Tetragonal Ni3Pt2Mn from first principles

Ni3Pt2Mn was built from Co3Pt2Pd (P4/mmm; itself made from CoPt by substitution) by replacing Pd by Mn, then replacing Co by Ni.

Method
VASP relaxed the cell in PBEsol, with PBE PAW potentials (Mn_pv, Ni, Pt), a 500 eV cutoff, Gaussian smearing of 0.1 eV. That geometry also served for LAK (VASP). A copy was also relaxed with the machine-learned potential PET-OMat-S.

Computing times, on virtual CPUs of a shared server
Method | k-points | One run
PBEsol (VASP) | 14×14×4 | 2.5 min on 12 CPUs
LAK (VASP) | 14×14×4 | 23 min on 8 CPUs
PET-OMat-S | n/a | under 1 s on 1 CPU
One run is the wall time to compute the 6-atom cell from scratch, at fixed geometry with those k-points, plus any analysis of its bands, orbitals and charges, which differs between methods.

The density of states is a broadened average over interpolated bands, and can be 20% or more from the value at the Fermi level itself. The formation energy's elemental references include antiferromagnetic fcc Mn. The spins were started parallel, and another order may lie lower.

Properties
Property | PBEsol | PET-OMat-S | LAK
Formation energy (eV/atom) | −0.042 | −0.089 | n/a
Spin moment per atom (μB) | 0.96 | n/a | 1.17
Volume per atom (Å³) | 12.45 | 12.93 | n/a
Bulk modulus (GPa) | n/a | 185 | n/a
Density of states at E_F (states/eV per atom) | 1.32 | n/a | 0.60

It has no band gap in PBEsol, and the states at the Fermi level are mainly Ni d and Pt d.

Stability
At 0 K, PET-OMat-S finds no imaginary vibration at the zone centre.

Structure
The crystal is tetragonal (P4/mmm). Its primitive cell in POSCAR format:
Ni3Pt2Mn
1.0
1.8951 0 1.8951
1.8951 0 -1.8951
0 10.4034 0
Ni Mn Pt
3 1 2
Direct
0 0 0
0 0 0.3453
0 0 0.6547
0.5 0.5 0.5
0.5 0.5 0.1705
0.5 0.5 0.8295